Relaxed structures: VNiGa

In VNiGa, one Ga atom in 12 was replaced by Al, Si or Pb. All runs used one cell of 36 atoms, in which the atoms and the lattice relaxed.

VNiGa (P-6m2), relaxed in PBEsol:
{"group": "P-6m2", "cell": {"a": 4.06, "c": 2.613}, "sites": [["Ga", "1f", "2/3", "1/3", 0.5], ["Ni", "1d", "1/3", "2/3", 0.5], ["V", "1a", 0, 0, 0]]}

VNiGa (P-6m2), relaxed in HSE06:
{"group": "P-6m2", "cell": {"a": 4.077, "c": 2.612}, "sites": [["Ga", "1d", "1/3", "2/3", 0.5], ["Ni", "1f", "2/3", "1/3", 0.5], ["V", "1a", 0, 0, 0]]}

VNiGa (P-6m2), relaxed in HSE12s:
{"group": "P-6m2", "cell": {"a": 4.082, "c": 2.587}, "sites": [["Ga", "1d", "1/3", "2/3", 0.5], ["Ni", "1f", "2/3", "1/3", 0.5], ["V", "1a", 0, 0, 0]]}

Al substituting for Ga in VNiGa (P-6m2), 1 in 12, spin-polarized, relaxed in PBEsol:
{"group": "P-6m2", "cell": {"a": 8.127, "c": 7.83}, "sites": [["Al", "1b", 0, 0, 0.5], ["Ga", "2g", 0, 0, 0.166], ["Ga", "3k", 0.0006, 0.5003, 0.5], ["Ga", "6n", 0.0008, 0.5004, 0.1666], ["Ni", "1f", "2/3", "1/3", 0.5], ["Ni", "2i", "2/3", "1/3", 0.1667], ["Ni", "3k", 0.1663, 0.3326, 0.5], ["Ni", "6n", 0.1663, 0.3326, 0.1673], ["V", "1c", "1/3", "2/3", 0], ["V", "2h", "1/3", "2/3", 0.3337], ["V", "3j", 0.3342, 0.1671, 0], ["V", "6n", 0.3349, 0.1675, 0.3326]]}

Al substituting for Ga in VNiGa (P-6m2), 1 in 12, spin-polarized, relaxed in r2SCAN (doubtful):
{"group": "P-6m2", "cell": {"a": 8.176, "c": 8.024}, "sites": [["Al", "1a", 0, 0, 0], ["Ga", "2g", 0, 0, 0.336], ["Ga", "3j", 0.0005, 0.5002, 0], ["Ga", "6n", 0.0008, 0.5004, 0.3338], ["Ni", "1e", "2/3", "1/3", 0], ["Ni", "2i", "2/3", "1/3", 0.336], ["Ni", "3j", 0.1665, 0.333, 0], ["Ni", "6n", 0.1667, 0.3334, 0.3306], ["V", "1d", "1/3", "2/3", 0.5], ["V", "2h", "1/3", "2/3", 0.1624], ["V", "3k", 0.3337, 0.1669, 0.5], ["V", "6n", 0.3347, 0.1674, 0.17]]}

Si substituting for Ga in VNiGa (P-6m2), 1 in 12, relaxed in PBEsol:
{"group": "P-6m2", "cell": {"a": 8.089, "c": 7.87}, "sites": [["Ga", "2g", 0, 0, 0.1668], ["Ga", "3k", 0.0017, 0.5009, 0.5], ["Ga", "6n", 0.5004, 0.0007, 0.1671], ["Ni", "1f", "2/3", "1/3", 0.5], ["Ni", "2i", "2/3", "1/3", 0.1676], ["Ni", "3k", 0.1631, 0.3262, 0.5], ["Ni", "6n", 0.167, 0.334, 0.1663], ["Si", "1b", 0, 0, 0.5], ["V", "1c", "1/3", "2/3", 0], ["V", "2h", "1/3", "2/3", 0.3318], ["V", "3j", 0.3329, 0.1664, 0], ["V", "6n", 0.3302, 0.1651, 0.3339]]}

Si substituting for Ga in VNiGa (P-6m2), 1 in 12, relaxed in r2SCAN:
{"group": "P-6m2", "cell": {"a": 8.116, "c": 7.911}, "sites": [["Ga", "2h", "1/3", "2/3", 0.1669], ["Ga", "3k", 0.3353, 0.1677, 0.5], ["Ga", "6n", 0.3327, 0.1663, 0.1671], ["Ni", "1b", 0, 0, 0.5], ["Ni", "2g", 0, 0, 0.1678], ["Ni", "3k", 0.0079, 0.5039, 0.5], ["Ni", "6n", 0.5002, 0.0005, 0.1662], ["Si", "1d", "1/3", "2/3", 0.5], ["V", "1e", "2/3", "1/3", 0], ["V", "2i", "2/3", "1/3", 0.3317], ["V", "3j", 0.1668, 0.3336, 0], ["V", "6n", 0.1681, 0.3362, 0.3339]]}

Pb substituting for Ga in VNiGa (P-6m2), 1 in 12, relaxed in PBEsol:
{"group": "P-6m2", "cell": {"a": 8.162, "c": 7.941}, "sites": [["Ga", "2g", 0, 0, 0.3427], ["Ga", "3j", 0.5021, 0.0042, 0], ["Ga", "6n", 0.0026, 0.5013, 0.3349], ["Ni", "1e", "2/3", "1/3", 0], ["Ni", "2i", "2/3", "1/3", 0.3351], ["Ni", "3j", 0.1754, 0.3508, 0], ["Ni", "6n", 0.1664, 0.3329, 0.3324], ["Pb", "1a", 0, 0, 0], ["V", "1d", "1/3", "2/3", 0.5], ["V", "2h", "1/3", "2/3", 0.1649], ["V", "3k", 0.3363, 0.1681, 0.5], ["V", "6n", 0.3444, 0.1722, 0.1739]]}

Pb substituting for Ga in VNiGa (P-6m2), 1 in 12, relaxed in r2SCAN:
{"group": "P-6m2", "cell": {"a": 8.19, "c": 7.986}, "sites": [["Ga", "2g", 0, 0, 0.1572], ["Ga", "3k", 0.5021, 0.0041, 0.5], ["Ga", "6n", 0.0027, 0.5014, 0.1651], ["Ni", "1f", "2/3", "1/3", 0.5], ["Ni", "2i", "2/3", "1/3", 0.1648], ["Ni", "3k", 0.1755, 0.3511, 0.5], ["Ni", "6n", 0.1663, 0.3327, 0.1671], ["Pb", "1b", 0, 0, 0.5], ["V", "1c", "1/3", "2/3", 0], ["V", "2h", "1/3", "2/3", 0.3355], ["V", "3j", 0.3366, 0.1683, 0], ["V", "6n", 0.3449, 0.1724, 0.3264]]}

Pb substituting for Ga in VNiGa (P-6m2), 1 in 12, relaxed in HSE06:
{"group": "P-6m2", "cell": {"a": 8.19, "c": 7.956}, "sites": [["Ga", "2g", 0, 0, 0.158], ["Ga", "3k", 0.5022, 0.0045, 0.5], ["Ga", "6n", 0.003, 0.5015, 0.1653], ["Ni", "1f", "2/3", "1/3", 0.5], ["Ni", "2i", "2/3", "1/3", 0.1671], ["Ni", "3k", 0.1752, 0.3504, 0.5], ["Ni", "6n", 0.1661, 0.3322, 0.1665], ["Pb", "1b", 0, 0, 0.5], ["V", "1c", "1/3", "2/3", 0], ["V", "2h", "1/3", "2/3", 0.3369], ["V", "3j", 0.3371, 0.1686, 0], ["V", "6n", 0.3447, 0.1723, 0.3264]]}

Pb substituting for Ga in VNiGa (P-6m2), 1 in 12, relaxed in HSE12s:
{"group": "P-6m2", "cell": {"a": 8.186, "c": 7.92}, "sites": [["Ga", "2g", 0, 0, 0.342], ["Ga", "3j", 0.5026, 0.0052, 0], ["Ga", "6n", 0.0038, 0.5019, 0.3347], ["Ni", "1e", "2/3", "1/3", 0], ["Ni", "2i", "2/3", "1/3", 0.3322], ["Ni", "3j", 0.1756, 0.3512, 0], ["Ni", "6n", 0.1657, 0.3315, 0.3343], ["Pb", "1a", 0, 0, 0], ["V", "1d", "1/3", "2/3", 0.5], ["V", "2h", "1/3", "2/3", 0.1608], ["V", "3k", 0.3375, 0.1687, 0.5], ["V", "6n", 0.3448, 0.1724, 0.1745]]}
